Computed properties of TiCuIn (P63/mmc)

This crystal was derived from HfCuSn (P63mc) by replacing Sn by In, then replacing Hf by Ti.

r2SCAN: meta-GGA DFT (our DFT code), gave the structure
HSE06: hybrid DFT (our DFT code), relaxed for itself
PBEsol: plane-wave DFT (our DFT code), relaxed for itself
SevenNet-l3i5: machine-learned potential, relaxed for itself

Computing times, on virtual CPUs of a shared AMD EPYC server
Method | k-points | One run
r2SCAN (our DFT code) | 10×10×6 | 41 s on 1 CPU
PBEsol (our DFT code) | 10×10×6 | 39 s on 1 CPU
r2SCAN+SOC (our DFT code) | 10×10×6 | 85 s on 1 CPU
mBEEF (VASP) | 10×10×6 | not given
HSEsol (our DFT code) | 8×8×5 | 50 s on 4 CPUs
HSE06 (our DFT code) | 8×8×5 | 68 s on 4 CPUs
SevenNet-l3i5 | n/a | under 1 s on 1 CPU
One run is the wall time to compute the 6-atom cell from scratch, at fixed geometry with those k-points, plus any analysis of its bands, orbitals and charges, which differs between methods.

HSE06 tends to make a metal's bands too wide and its moments too large, so a GGA is often nearer to measurement. The density of states is a broadened average over interpolated bands, and can be 20% or more from the value at the Fermi level itself.

data_TiCuIn
_symmetry_space_group_name_H-M 'P63/mmc'
_symmetry_Int_Tables_number 194
_cell_length_a 4.449
_cell_length_b 4.449
_cell_length_c 5.785
_cell_angle_alpha 90
_cell_angle_beta 90
_cell_angle_gamma 120
loop_
_atom_site_label
_atom_site_fract_x
_atom_site_fract_y
_atom_site_fract_z
Cu1 0.6667 0.3333 0.25
In1 0.3333 0.6667 0.25
Ti1 0 0 0

Property | Method and value
Formation energy (eV/atom) | r2SCAN gives −0.146, HSE06 gives −0.123, PBEsol gives −0.134, SevenNet-l3i5 gives −0.153
Volume per atom (Å³) | r2SCAN gives 16.53, HSE06 gives 16.65, PBEsol gives 16.16, SevenNet-l3i5 gives 16.82
Bulk modulus (GPa) | HSE06 gives 113, PBEsol gives 121, SevenNet-l3i5 gives 114
Density of states at E_F (states/eV per atom) | r2SCAN gives 0.87, HSE06 gives 0.51, PBEsol gives 0.91
Shear modulus (GPa) | HSE06 gives 59, PBEsol gives 60, SevenNet-l3i5 gives 33
Debye temperature from elasticity (K) | HSE06 gives 364, PBEsol gives 364, SevenNet-l3i5 gives 276

It has no band gap in r2SCAN, and the states at the Fermi level are mainly Ti d. It has none in HSEsol or HSE06 either.

At 0 K, r2SCAN finds no imaginary vibration at the zone centre.